Magnetic moments of NaAg2MnF6 (P21/c)

The starting structure is that of Na3NiF6 (P21/c), with Ni replaced by Mn, and the Na on one of its sites replaced by Ag.

Method
VASP relaxed the atoms and the lattice in PBE+U, with PBE PAW potentials (F, Na_pv, Mn_pv, Ag), a 520 eV cutoff, Gaussian smearing of 0.05 eV, U = 3.9 eV on Mn d and 5×4×3 k-points along the computed cell's own vectors. r2SCAN was run once at that geometry, with no U, from the same starting spins. The spins are collinear and spin–orbit coupling is left out, so no moment has an orbital part. An atom's moment is the part within a sphere round it, so the atoms' moments needn't add up to the cell's. In a test, such moments on V to Ni lay typically 0.2 to 0.4 μB from measured ordered moments. In a test, a search of spin orders like the one below ended with antiparallel spins for three in four known antiferromagnets, and with parallel ones for seven in eight ferromagnets.

Computing times, on virtual CPUs of a shared Intel Xeon server
Method | k-points | Work | Runs | Total CPU time
PBE+U (VASP) | 5×4×3 | 1 cell of 20 atoms, relaxed | 3 | 2.5 h
r2SCAN (VASP) | 5×4×3 | 1 cell of 20 atoms, fixed geometry | 1 | 3.3 h
A total includes any relaxation, mostly from another method's geometry, and further runs for band edges, spin states, other properties or references, whose cells and meshes can differ.

The PBE+U formation energy is against the pure elements, each relaxed by the same method but with no U on Mn. It includes the fitted corrections of Wang et al. (2021) that the Materials Project uses: −0.462 eV for each F and −1.668 eV for each Mn. In a test on known compounds, such values lay typically 0.05 eV per atom from measured enthalpies, and over 0.18 in one case of ten. It doesn't show whether the crystal is stable against other compounds.

Structure
The crystal is monoclinic (P21/c). Its 20-atom cell in JSON:
{"lattice_angstrom": [[5.7955, 0.0, 0.0002], [0.0, 5.9979, 0.0], [-5.6229, 0.0, 8.1928]], "species": ["F", "F", "F", "F", "F", "F", "F", "F", "F", "F", "F", "F", "Na", "Na", "Mn", "Mn", "Ag", "Ag", "Ag", "Ag"], "fractional": [[0.7201, 0.2259, 0.422], [0.2799, 0.7259, 0.078], [0.2799, 0.7741, 0.578], [0.7201, 0.2741, 0.922], [0.293, 0.3102, 0.5367], [0.707, 0.8102, 0.9633], [0.707, 0.6898, 0.4633], [0.293, 0.1898, 0.0367], [0.1112, 0.047, 0.2201], [0.8888, 0.547, 0.2799], [0.8888, 0.953, 0.7799], [0.1112, 0.453, 0.7201], [0.5, 0.5, 0.0], [0.5, 0.0, 0.5], [0.0, 0.5, 0.5], [0.0, 0.0, 0.0], [0.7268, 0.5421, 0.7483], [0.2732, 0.0421, 0.7517], [0.2732, 0.4579, 0.2517], [0.7268, 0.9579, 0.2483]]}

Spin moments in μB, in the same order of atoms:
PBE+U: 0.04 0.04 0.04 0.04 −0.01 −0.01 −0.01 −0.01 −0.01 −0.01 −0.01 −0.01 0.00 0.00 3.85 3.85 0.00 0.00 0.00 0.00
r2SCAN: 0.06 0.06 0.06 0.06 0.00 0.00 0.00 0.00 0.00 0.00 0.00 0.00 0.00 0.00 3.76 3.76 0.00 0.00 0.00 0.00

Results
Net spin moment of the 20-atom cell: PBE+U gives 8.00 μB, r2SCAN gives 8.00 μB
Formation energy: PBE+U gives −2.221 eV/atom
Volume: PBE+U gives 14.24 Å³ per atom

In PBE+U the state given has parallel spins, and a gap at the computed k-points. Its spins started with sizes of 5 μB on Mn. The crystal was first relaxed from a start with parallel spins, and one other pattern of signs was then tried at that geometry. The first state is the one given. The other had antiparallel spins that cancel, and lay within 1 meV per atom of Mn of it, above or below. So small a difference leaves the true order open. The relaxation kept the symmetry of the atoms and their starting spins. Any distortions of under 0.02 Å were then averaged out.